Computed properties of Sr2SnTe5 (Cm)

Sr2SnTe5 was built from Ba2SnTe5 (Cm) by replacing Ba by Sr.

The geometry is from r2SCAN (VASP, 520 eV cutoff) under symmetry constraints. Values from PBEsol (GPAW) follow a separate relaxation.

Computing times, on virtual CPUs of a shared Intel Xeon server
Method | k-points | One run
r2SCAN (VASP) | 7×7×7 | not given
r2SCAN (GPAW) | 7×7×7 | 8.8 min on 8 CPUs
PBEsol (GPAW) | 7×7×7 | 3.5 min on 8 CPUs
TM (VASP) | 7×7×7 | not given
HSE06 (VASP) | 6×6×6 | not given
One run is the wall time to compute the 8-atom cell from scratch, at fixed geometry with those k-points, plus any analysis of its bands, orbitals and charges, which differs between methods. HSE06 (VASP) takes its exact exchange from every second k-point along each axis.

A machine-learned potential finds that this structure, once disturbed, distorts and gains at least 37 meV per atom. The density of states is a broadened average over interpolated bands, and can be 20% or more from the value at the Fermi level itself.

The crystal is monoclinic (Cm). Its primitive cell in JSON:
{"lattice_angstrom": [[4.2497, -5.8081, 0.0417], [4.2497, 5.8081, 0.0417], [-4.131, 0.0, 5.8569]], "species": ["Sn", "Te", "Te", "Te", "Te", "Te", "Sr", "Sr"], "fractional": [[0.0915, 0.0915, 0.5394], [0.2538, 0.2538, 0.0069], [0.4523, 0.4523, 0.5515], [0.7495, 0.7495, 0.0206], [0.2387, 0.7555, 0.5008], [0.7555, 0.2387, 0.5008], [0.7528, 0.2535, 0.0078], [0.2535, 0.7528, 0.0078]]}

Method | Formation energy (eV/atom) | Volume per atom (Å³) | Density of states at E_F (states/eV per atom)
r2SCAN | −0.932 | 36.39 | 0.09
PBEsol | −0.793 | 34.53 | 0.16

It has no band gap in r2SCAN, and the states at the Fermi level are mainly Te p. It has none in HSE06 either. The machine-learned potential PET-MAD-S 1.6 has no result, as it relaxes the crystal to another structure.